Relaxed structures: FeCO3

In FeCO3, every O atom was replaced by S or Se. Each began in the structure of FeCO3, and the atoms and the lattice relaxed within its symmetry.

FeCO3 (R-3c), spin-polarized, relaxed in PBEsol (VASP):
{"group": "R-3c", "cell": {"a": 4.679, "c": 14.872}, "sites": [["C", "6a", 0, 0, 0.25], ["Fe", "6b", 0, 0, 0], ["O", "18e", 0, 0.2769, 0.25]]}

FeCS3 (R-3c), relaxed in PBEsol (VASP):
{"group": "R-3c", "cell": {"a": 5.336, "c": 15.765}, "sites": [["C", "6a", 0, 0, 0.25], ["Fe", "6b", 0, 0, 0], ["S", "18e", 0, 0.3183, 0.75]]}
